Relaxed structures: In3Al3P2Sb4

In In3Al3P2Sb4, every P atom was replaced by N or As. Each began in the structure of In3Al3P2Sb4, and the atoms and the lattice relaxed within its symmetry.

In3Al3P2Sb4 (P3m1), relaxed in r2SCAN (our DFT code):
{"group": "P3m1", "cell": {"a": 4.339, "c": 21.378}, "sites": [["Al", "1a", 0, 0, 0.3424], ["Al", "1b", "1/3", "2/3", 0.4829], ["Al", "1c", "2/3", "1/3", 0.1745], ["In", "1a", 0, 0, 0.8438], ["In", "1b", "1/3", "2/3", 0.9997], ["In", "1c", "2/3", "1/3", 0.6599], ["P", "1a", 0, 0, 0.4537], ["P", "1a", 0, 0, 0.9631], ["Sb", "1b", "1/3", "2/3", 0.1325], ["Sb", "1b", "1/3", "2/3", 0.6072], ["Sb", "1c", "2/3", "1/3", 0.2995], ["Sb", "1c", "2/3", "1/3", 0.7909]]}

In3Al3P2Sb4 (P3m1), relaxed in PBEsol (our DFT code):
{"group": "P3m1", "cell": {"a": 4.32, "c": 21.284}, "sites": [["Al", "1a", 0, 0, 0.3427], ["Al", "1b", "1/3", "2/3", 0.4822], ["Al", "1c", "2/3", "1/3", 0.1745], ["In", "1a", 0, 0, 0.8442], ["In", "1b", "1/3", "2/3", 0.9995], ["In", "1c", "2/3", "1/3", 0.66], ["P", "1a", 0, 0, 0.4543], ["P", "1a", 0, 0, 0.9633], ["Sb", "1b", "1/3", "2/3", 0.1322], ["Sb", "1b", "1/3", "2/3", 0.607], ["Sb", "1c", "2/3", "1/3", 0.2995], ["Sb", "1c", "2/3", "1/3", 0.7908]]}

In3Al3P2Sb4 (P3m1), relaxed in optB88-vdW (VASP):
{"group": "P3m1", "cell": {"a": 4.371, "c": 21.558}, "sites": [["Al", "1a", 0, 0, 0.3425], ["Al", "1b", "1/3", "2/3", 0.4819], ["Al", "1c", "2/3", "1/3", 0.1749], ["In", "1a", 0, 0, 0.8444], ["In", "1b", "1/3", "2/3", 0.0001], ["In", "1c", "2/3", "1/3", 0.6597], ["P", "1a", 0, 0, 0.4534], ["P", "1a", 0, 0, 0.9635], ["Sb", "1b", "1/3", "2/3", 0.1329], ["Sb", "1b", "1/3", "2/3", 0.6064], ["Sb", "1c", "2/3", "1/3", 0.2997], ["Sb", "1c", "2/3", "1/3", 0.7907]]}

In3Al3P2Sb4 (P3m1), relaxed in MS0 (VASP):
{"group": "P3m1", "cell": {"a": 4.337, "c": 21.402}, "sites": [["Al", "1a", 0, 0, 0.3426], ["Al", "1b", "1/3", "2/3", 0.4836], ["Al", "1c", "2/3", "1/3", 0.174], ["In", "1a", 0, 0, 0.8432], ["In", "1b", "1/3", "2/3", 0.9996], ["In", "1c", "2/3", "1/3", 0.6605], ["P", "1a", 0, 0, 0.4538], ["P", "1a", 0, 0, 0.9626], ["Sb", "1b", "1/3", "2/3", 0.1317], ["Sb", "1b", "1/3", "2/3", 0.6085], ["Sb", "1c", "2/3", "1/3", 0.2992], ["Sb", "1c", "2/3", "1/3", 0.7909]]}

In3Al3P2Sb4 (P3m1), relaxed in r2SCAN+SOC (our DFT code):
{"group": "P3m1", "cell": {"a": 4.337, "c": 21.377}, "sites": [["Al", "1a", 0, 0, 0.3424], ["Al", "1b", "1/3", "2/3", 0.4828], ["Al", "1c", "2/3", "1/3", 0.1745], ["In", "1a", 0, 0, 0.8439], ["In", "1b", "1/3", "2/3", 0.9998], ["In", "1c", "2/3", "1/3", 0.6599], ["P", "1a", 0, 0, 0.4537], ["P", "1a", 0, 0, 0.9631], ["Sb", "1b", "1/3", "2/3", 0.1325], ["Sb", "1b", "1/3", "2/3", 0.6071], ["Sb", "1c", "2/3", "1/3", 0.2994], ["Sb", "1c", "2/3", "1/3", 0.7909]]}

In3Al3P2Sb4 (P3m1), relaxed in HSE06 (our DFT code):
{"group": "P3m1", "cell": {"a": 4.333, "c": 21.346}, "sites": [["Al", "1a", 0, 0, 0.3424], ["Al", "1b", "1/3", "2/3", 0.483], ["Al", "1c", "2/3", "1/3", 0.1746], ["In", "1a", 0, 0, 0.8436], ["In", "1b", "1/3", "2/3", 0.9997], ["In", "1c", "2/3", "1/3", 0.6598], ["P", "1a", 0, 0, 0.4538], ["P", "1a", 0, 0, 0.963], ["Sb", "1b", "1/3", "2/3", 0.1325], ["Sb", "1b", "1/3", "2/3", 0.6073], ["Sb", "1c", "2/3", "1/3", 0.2995], ["Sb", "1c", "2/3", "1/3", 0.7909]]}

In3Al3P2Sb4 (P3m1), relaxed in LDA (CP2K):
{"group": "P3m1", "cell": {"a": 4.287, "c": 21.107}, "sites": [["Al", "1a", 0, 0, 0.3422], ["Al", "1b", "1/3", "2/3", 0.4826], ["Al", "1c", "2/3", "1/3", 0.1743], ["In", "1a", 0, 0, 0.844], ["In", "1b", "1/3", "2/3", 0.9997], ["In", "1c", "2/3", "1/3", 0.66], ["P", "1a", 0, 0, 0.454], ["P", "1a", 0, 0, 0.9633], ["Sb", "1b", "1/3", "2/3", 0.1324], ["Sb", "1b", "1/3", "2/3", 0.6072], ["Sb", "1c", "2/3", "1/3", 0.2994], ["Sb", "1c", "2/3", "1/3", 0.7909]]}

In3Al3N2Sb4 (P3m1), unstable to distortion according to a learned potential, relaxed in r2SCAN (our DFT code):
{"group": "P3m1", "cell": {"a": 4.107, "c": 20.704}, "sites": [["Al", "1a", 0, 0, 0.3592], ["Al", "1b", "1/3", "2/3", 0.4679], ["Al", "1c", "2/3", "1/3", 0.1767], ["In", "1a", 0, 0, 0.861], ["In", "1b", "1/3", "2/3", 0.9892], ["In", "1c", "2/3", "1/3", 0.6606], ["N", "1a", 0, 0, 0.4491], ["N", "1a", 0, 0, 0.964], ["Sb", "1b", "1/3", "2/3", 0.1267], ["Sb", "1b", "1/3", "2/3", 0.5965], ["Sb", "1c", "2/3", "1/3", 0.3047], ["Sb", "1c", "2/3", "1/3", 0.7944]]}

In3Al3N2Sb4 (P3m1), unstable to distortion according to a learned potential, relaxed in PBEsol (our DFT code):
{"group": "P3m1", "cell": {"a": 4.047, "c": 20.886}, "sites": [["Al", "1a", 0, 0, 0.3609], ["Al", "1b", "1/3", "2/3", 0.4655], ["Al", "1c", "2/3", "1/3", 0.1778], ["In", "1a", 0, 0, 0.863], ["In", "1b", "1/3", "2/3", 0.9888], ["In", "1c", "2/3", "1/3", 0.6614], ["N", "1a", 0, 0, 0.4502], ["N", "1a", 0, 0, 0.9645], ["Sb", "1b", "1/3", "2/3", 0.1253], ["Sb", "1b", "1/3", "2/3", 0.5946], ["Sb", "1c", "2/3", "1/3", 0.3042], ["Sb", "1c", "2/3", "1/3", 0.7939]]}

In3Al3N2Sb4 (P3m1), unstable to distortion according to a learned potential, relaxed in r2SCAN+SOC (our DFT code):
{"group": "P3m1", "cell": {"a": 4.105, "c": 20.713}, "sites": [["Al", "1a", 0, 0, 0.3593], ["Al", "1b", "1/3", "2/3", 0.4678], ["Al", "1c", "2/3", "1/3", 0.1768], ["In", "1a", 0, 0, 0.8611], ["In", "1b", "1/3", "2/3", 0.9892], ["In", "1c", "2/3", "1/3", 0.6606], ["N", "1a", 0, 0, 0.4491], ["N", "1a", 0, 0, 0.964], ["Sb", "1b", "1/3", "2/3", 0.1266], ["Sb", "1b", "1/3", "2/3", 0.5965], ["Sb", "1c", "2/3", "1/3", 0.3047], ["Sb", "1c", "2/3", "1/3", 0.7944]]}

In3Al3N2Sb4 (P3m1), unstable to distortion according to a learned potential, relaxed in HSE06 (our DFT code):
{"group": "P3m1", "cell": {"a": 4.1, "c": 20.627}, "sites": [["Al", "1a", 0, 0, 0.359], ["Al", "1b", "1/3", "2/3", 0.4676], ["Al", "1c", "2/3", "1/3", 0.177], ["In", "1a", 0, 0, 0.8607], ["In", "1b", "1/3", "2/3", 0.9898], ["In", "1c", "2/3", "1/3", 0.6602], ["N", "1a", 0, 0, 0.4491], ["N", "1a", 0, 0, 0.9637], ["Sb", "1b", "1/3", "2/3", 0.127], ["Sb", "1b", "1/3", "2/3", 0.5964], ["Sb", "1c", "2/3", "1/3", 0.3053], ["Sb", "1c", "2/3", "1/3", 0.7943]]}

In3Al3N2Sb4 (P3m1), unstable to distortion according to a learned potential, relaxed in LDA (CP2K):
{"group": "P3m1", "cell": {"a": 4.035, "c": 20.605}, "sites": [["Al", "1a", 0, 0, 0.3598], ["Al", "1b", "1/3", "2/3", 0.4662], ["Al", "1c", "2/3", "1/3", 0.1771], ["In", "1a", 0, 0, 0.8621], ["In", "1b", "1/3", "2/3", 0.9892], ["In", "1c", "2/3", "1/3", 0.661], ["N", "1a", 0, 0, 0.4495], ["N", "1a", 0, 0, 0.9648], ["Sb", "1b", "1/3", "2/3", 0.1262], ["Sb", "1b", "1/3", "2/3", 0.5954], ["Sb", "1c", "2/3", "1/3", 0.3044], ["Sb", "1c", "2/3", "1/3", 0.7942]]}

In3Al3As2Sb4 (P3m1), relaxed in r2SCAN (our DFT code):
{"group": "P3m1", "cell": {"a": 4.389, "c": 21.582}, "sites": [["Al", "1a", 0, 0, 0.3396], ["Al", "1b", "1/3", "2/3", 0.4856], ["Al", "1c", "2/3", "1/3", 0.1744], ["As", "1a", 0, 0, 0.4542], ["As", "1a", 0, 0, 0.9626], ["In", "1a", 0, 0, 0.8405], ["In", "1b", "1/3", "2/3", 0.0023], ["In", "1c", "2/3", "1/3", 0.6597], ["Sb", "1b", "1/3", "2/3", 0.1339], ["Sb", "1b", "1/3", "2/3", 0.6089], ["Sb", "1c", "2/3", "1/3", 0.2984], ["Sb", "1c", "2/3", "1/3", 0.7898]]}

In3Al3As2Sb4 (P3m1), relaxed in PBEsol (our DFT code):
{"group": "P3m1", "cell": {"a": 4.373, "c": 21.488}, "sites": [["Al", "1a", 0, 0, 0.3397], ["Al", "1b", "1/3", "2/3", 0.4852], ["Al", "1c", "2/3", "1/3", 0.1744], ["As", "1a", 0, 0, 0.4547], ["As", "1a", 0, 0, 0.9627], ["In", "1a", 0, 0, 0.8406], ["In", "1b", "1/3", "2/3", 0.0022], ["In", "1c", "2/3", "1/3", 0.6597], ["Sb", "1b", "1/3", "2/3", 0.1338], ["Sb", "1b", "1/3", "2/3", 0.6089], ["Sb", "1c", "2/3", "1/3", 0.2985], ["Sb", "1c", "2/3", "1/3", 0.7897]]}

In3Al3As2Sb4 (P3m1), relaxed in optB88-vdW (VASP):
{"group": "P3m1", "cell": {"a": 4.427, "c": 21.78}, "sites": [["Al", "1a", 0, 0, 0.3396], ["Al", "1b", "1/3", "2/3", 0.4851], ["Al", "1c", "2/3", "1/3", 0.1748], ["As", "1a", 0, 0, 0.4541], ["As", "1a", 0, 0, 0.9628], ["In", "1a", 0, 0, 0.8404], ["In", "1b", "1/3", "2/3", 0.0029], ["In", "1c", "2/3", "1/3", 0.6594], ["Sb", "1b", "1/3", "2/3", 0.1345], ["Sb", "1b", "1/3", "2/3", 0.6085], ["Sb", "1c", "2/3", "1/3", 0.2986], ["Sb", "1c", "2/3", "1/3", 0.7895]]}

In3Al3As2Sb4 (P3m1), relaxed in MS0 (VASP):
{"group": "P3m1", "cell": {"a": 4.391, "c": 21.602}, "sites": [["Al", "1a", 0, 0, 0.3397], ["Al", "1b", "1/3", "2/3", 0.4868], ["Al", "1c", "2/3", "1/3", 0.1737], ["As", "1a", 0, 0, 0.4546], ["As", "1a", 0, 0, 0.9618], ["In", "1a", 0, 0, 0.8398], ["In", "1b", "1/3", "2/3", 0.0012], ["In", "1c", "2/3", "1/3", 0.6607], ["Sb", "1b", "1/3", "2/3", 0.1326], ["Sb", "1b", "1/3", "2/3", 0.6107], ["Sb", "1c", "2/3", "1/3", 0.2981], ["Sb", "1c", "2/3", "1/3", 0.7901]]}

In3Al3As2Sb4 (P3m1), relaxed in r2SCAN+SOC (our DFT code):
{"group": "P3m1", "cell": {"a": 4.388, "c": 21.58}, "sites": [["Al", "1a", 0, 0, 0.3396], ["Al", "1b", "1/3", "2/3", 0.4856], ["Al", "1c", "2/3", "1/3", 0.1744], ["As", "1a", 0, 0, 0.4542], ["As", "1a", 0, 0, 0.9627], ["In", "1a", 0, 0, 0.8406], ["In", "1b", "1/3", "2/3", 0.0023], ["In", "1c", "2/3", "1/3", 0.6597], ["Sb", "1b", "1/3", "2/3", 0.1339], ["Sb", "1b", "1/3", "2/3", 0.6089], ["Sb", "1c", "2/3", "1/3", 0.2984], ["Sb", "1c", "2/3", "1/3", 0.7898]]}

In3Al3As2Sb4 (P3m1), relaxed in HSE06 (our DFT code):
{"group": "P3m1", "cell": {"a": 4.386, "c": 21.554}, "sites": [["Al", "1a", 0, 0, 0.3395], ["Al", "1b", "1/3", "2/3", 0.4858], ["Al", "1c", "2/3", "1/3", 0.1744], ["As", "1a", 0, 0, 0.4543], ["As", "1a", 0, 0, 0.9626], ["In", "1a", 0, 0, 0.8403], ["In", "1b", "1/3", "2/3", 0.0023], ["In", "1c", "2/3", "1/3", 0.6596], ["Sb", "1b", "1/3", "2/3", 0.1339], ["Sb", "1b", "1/3", "2/3", 0.6091], ["Sb", "1c", "2/3", "1/3", 0.2984], ["Sb", "1c", "2/3", "1/3", 0.7898]]}

In3Al3As2Sb4 (P3m1), relaxed in TPSSh (VASP):
{"group": "P3m1", "cell": {"a": 4.395, "c": 21.592}, "sites": [["Al", "1a", 0, 0, 0.3396], ["Al", "1b", "1/3", "2/3", 0.4865], ["Al", "1c", "2/3", "1/3", 0.1744], ["As", "1a", 0, 0, 0.4542], ["As", "1a", 0, 0, 0.9623], ["In", "1a", 0, 0, 0.8396], ["In", "1b", "1/3", "2/3", 0.0023], ["In", "1c", "2/3", "1/3", 0.6596], ["Sb", "1b", "1/3", "2/3", 0.134], ["Sb", "1b", "1/3", "2/3", 0.6094], ["Sb", "1c", "2/3", "1/3", 0.2984], ["Sb", "1c", "2/3", "1/3", 0.7898]]}

In3Al3As2Sb4 (P3m1), relaxed in LDA (CP2K):
{"group": "P3m1", "cell": {"a": 4.339, "c": 21.31}, "sites": [["Al", "1a", 0, 0, 0.3394], ["Al", "1b", "1/3", "2/3", 0.4856], ["Al", "1c", "2/3", "1/3", 0.1743], ["As", "1a", 0, 0, 0.4545], ["As", "1a", 0, 0, 0.9627], ["In", "1a", 0, 0, 0.8403], ["In", "1b", "1/3", "2/3", 0.0024], ["In", "1c", "2/3", "1/3", 0.6597], ["Sb", "1b", "1/3", "2/3", 0.1339], ["Sb", "1b", "1/3", "2/3", 0.6091], ["Sb", "1c", "2/3", "1/3", 0.2983], ["Sb", "1c", "2/3", "1/3", 0.7897]]}

In3Al3As2Sb4 (P3m1), held on the lattice of In3Al3P2Sb4, relaxed in r2SCAN (our DFT code):
{"group": "P3m1", "cell": {"a": 4.34, "c": 21.376}, "sites": [["Al", "1a", 0, 0, 0.3397], ["Al", "1b", "1/3", "2/3", 0.4852], ["Al", "1c", "2/3", "1/3", 0.1745], ["As", "1a", 0, 0, 0.4544], ["As", "1a", 0, 0, 0.9629], ["In", "1a", 0, 0, 0.8408], ["In", "1b", "1/3", "2/3", 0.0025], ["In", "1c", "2/3", "1/3", 0.6598], ["Sb", "1b", "1/3", "2/3", 0.1339], ["Sb", "1b", "1/3", "2/3", 0.6084], ["Sb", "1c", "2/3", "1/3", 0.2984], ["Sb", "1c", "2/3", "1/3", 0.7896]]}

In3Al3As2Sb4 (P3m1), held on the lattice of In3Al3P2Sb4, relaxed in PBEsol (our DFT code):
{"group": "P3m1", "cell": {"a": 4.321, "c": 21.275}, "sites": [["Al", "1a", 0, 0, 0.3398], ["Al", "1b", "1/3", "2/3", 0.4847], ["Al", "1c", "2/3", "1/3", 0.1744], ["As", "1a", 0, 0, 0.4549], ["As", "1a", 0, 0, 0.963], ["In", "1a", 0, 0, 0.8409], ["In", "1b", "1/3", "2/3", 0.0025], ["In", "1c", "2/3", "1/3", 0.6597], ["Sb", "1b", "1/3", "2/3", 0.1338], ["Sb", "1b", "1/3", "2/3", 0.6083], ["Sb", "1c", "2/3", "1/3", 0.2985], ["Sb", "1c", "2/3", "1/3", 0.7894]]}

In3Al3As2Sb4 (P3m1), held on the lattice of In3Al3P2Sb4, relaxed in r2SCAN+SOC (our DFT code):
{"group": "P3m1", "cell": {"a": 4.338, "c": 21.374}, "sites": [["Al", "1a", 0, 0, 0.3397], ["Al", "1b", "1/3", "2/3", 0.4851], ["Al", "1c", "2/3", "1/3", 0.1745], ["As", "1a", 0, 0, 0.4544], ["As", "1a", 0, 0, 0.9629], ["In", "1a", 0, 0, 0.8409], ["In", "1b", "1/3", "2/3", 0.0025], ["In", "1c", "2/3", "1/3", 0.6598], ["Sb", "1b", "1/3", "2/3", 0.1339], ["Sb", "1b", "1/3", "2/3", 0.6084], ["Sb", "1c", "2/3", "1/3", 0.2984], ["Sb", "1c", "2/3", "1/3", 0.7896]]}

In3Al3As2Sb4 (P3m1), held on the lattice of In3Al3P2Sb4, relaxed in HSE06 (our DFT code):
{"group": "P3m1", "cell": {"a": 4.334, "c": 21.339}, "sites": [["Al", "1a", 0, 0, 0.3396], ["Al", "1b", "1/3", "2/3", 0.4854], ["Al", "1c", "2/3", "1/3", 0.1745], ["As", "1a", 0, 0, 0.4544], ["As", "1a", 0, 0, 0.9629], ["In", "1a", 0, 0, 0.8406], ["In", "1b", "1/3", "2/3", 0.0025], ["In", "1c", "2/3", "1/3", 0.6597], ["Sb", "1b", "1/3", "2/3", 0.1339], ["Sb", "1b", "1/3", "2/3", 0.6086], ["Sb", "1c", "2/3", "1/3", 0.2984], ["Sb", "1c", "2/3", "1/3", 0.7896]]}

In3Al3As2Sb4 (P3m1), held on the lattice of In3Al3P2Sb4, relaxed in LDA (CP2K):
{"group": "P3m1", "cell": {"a": 4.289, "c": 21.1}, "sites": [["Al", "1a", 0, 0, 0.3395], ["Al", "1b", "1/3", "2/3", 0.4851], ["Al", "1c", "2/3", "1/3", 0.1744], ["As", "1a", 0, 0, 0.4547], ["As", "1a", 0, 0, 0.963], ["In", "1a", 0, 0, 0.8407], ["In", "1b", "1/3", "2/3", 0.0027], ["In", "1c", "2/3", "1/3", 0.6597], ["Sb", "1b", "1/3", "2/3", 0.1341], ["Sb", "1b", "1/3", "2/3", 0.6085], ["Sb", "1c", "2/3", "1/3", 0.2983], ["Sb", "1c", "2/3", "1/3", 0.7895]]}
